Relaxed structures: IrCo

A uniaxial stress strained IrCo along [0001]. Positive strain is tensile. Indices refer to the conventional cell of the ordered crystal (R-3m). On the cubic axes of the simpler crystal in which Co and Ir aren't told apart, [0001] is of the type <111>. The atoms and the rest of the lattice relaxed, so that the only stress is the imposed one.

IrCo (R-3m), -2.4% uniaxial strain along [0001], spin-polarized, relaxed in PBEsol (Quantum ESPRESSO):
{"group": "R-3m", "cell": {"a": 2.645, "c": 12.159}, "sites": [["Co", "3a", 0, 0, 0], ["Ir", "3b", 0, 0, 0.5]]}

IrCo (R-3m), -1.2% uniaxial strain along [0001], spin-polarized, relaxed in PBEsol (Quantum ESPRESSO):
{"group": "R-3m", "cell": {"a": 2.638, "c": 12.309}, "sites": [["Co", "3a", 0, 0, 0], ["Ir", "3b", 0, 0, 0.5]]}

IrCo (R-3m), +1.2% uniaxial strain along [0001], spin-polarized, relaxed in PBEsol (Quantum ESPRESSO):
{"group": "R-3m", "cell": {"a": 2.628, "c": 12.608}, "sites": [["Co", "3a", 0, 0, 0], ["Ir", "3b", 0, 0, 0.5]]}

IrCo (R-3m), +2.4% uniaxial strain along [0001], spin-polarized, relaxed in PBEsol (Quantum ESPRESSO):
{"group": "R-3m", "cell": {"a": 2.623, "c": 12.757}, "sites": [["Co", "3a", 0, 0, 0], ["Ir", "3b", 0, 0, 0.5]]}

IrCo (R-3m), +2.4% uniaxial strain along [0001], other dimensions held, spin-polarized, relaxed in PBEsol (Quantum ESPRESSO):
{"group": "R-3m", "cell": {"a": 2.633, "c": 12.757}, "sites": [["Co", "3a", 0, 0, 0], ["Ir", "3b", 0, 0, 0.5]]}
